Monoclinic TaWCu2 from first principles

This crystal was built from TaWAl2 (Pm) by replacing Al by Cu.

How was it computed?
Structure relaxed by PBEsol in our DFT code. Relaxed separately: the hybrid HSE06 (our DFT code).

Computing times, on virtual CPUs of a shared AMD EPYC server
Method | k-points | One run
PBEsol (our DFT code) | 13×8×7 | 41 s on 1 CPU
OFR2 (VASP) | 13×8×7 | not given
r2SCAN (our DFT code) | 13×8×7 | 50 s on 1 CPU
HSE03 (our DFT code) | 11×7×6 | 87 s on 2 CPUs
HSE06 (our DFT code) | 11×7×6 | 95 s on 2 CPUs
One run is the wall time to compute the 4-atom cell from scratch, at fixed geometry with those k-points, plus any analysis of its bands, orbitals and charges, which differs between methods.

The relaxed crystal lies within 0.1 Å of the higher symmetry Amm2. In a test of crystals so near a higher symmetry, about one in twenty had stopped over 1 meV per atom short of its minimum. The plasma energy is the unscreened one, from the bands' slopes on the Fermi surface, which was sampled on a fine grid of its own, and not on the k-mesh. It is not the plasmon's energy, which is shifted by transitions between bands. Among metals that have been measured, Drude fits to optical data mostly come within 10% of such values for simple and noble metals. They are up to about 40% lower for transition metals and their compounds, and lower still for strongly correlated ones. The mean over directions is a root mean square. Spin-orbit coupling can matter with Ta and W: in tests on metals with 5d elements, it lowered the plasma energy by 5% typically and 17% at most. The resistivity is only the part that phonons cause in a perfect, ordered crystal, by the Boltzmann equation with harmonic phonons and no thermal expansion. In tests, half of 74 compounds measured 1.1 to 2 times r2SCAN's value, or 1.2 to 2.1 times PBEsol's, in part from their defects. A quarter measured more, carbides often several times as much, and a few about a third less than was computed. Spin-orbit coupling is left out, and can matter with Ta or W: in tests with Ta, W, Re, Ir and Pt, leaving it out put the resistivity 4 to 36% low. The mean over directions is the inverse of the mean conductivity, and is near a polycrystal's value. HSE06 tends to make a metal's bands too wide and its moments too large, so a GGA is often nearer to measurement.

Where are the atoms?
The crystal is monoclinic (Pm). Its primitive cell in fractional coordinates:
a, b, c = 2.588, 4.203, 5.307 Å; α, β, γ = 90°, 103.93°, 90°
Cu 0.6441 0 0.4859
Cu 0.5233 0.5 0.2423
Ta 0.9078 0 0.0096
W 0.2542 0.5 0.7072

What does the calculation predict?
Property | Method and value
Formation energy (eV/atom) | PBEsol gives 0.168, HSE06 gives 0.274
Volume per atom (Å³) | PBEsol gives 14.01, HSE06 gives 14.40
Resistivity from phonons at 300 K (mean over directions), in μΩ cm | PBEsol gives 17.6
Drude plasma energy (mean over directions), in eV | PBEsol gives 5.02

It has no band gap in PBEsol. It has none in HSE03 or HSE06 either.

What is known of its stability?
At 0 K, PBEsol finds no imaginary vibration in a supercell of 120 atoms. In PBEsol it is unstable against its elements.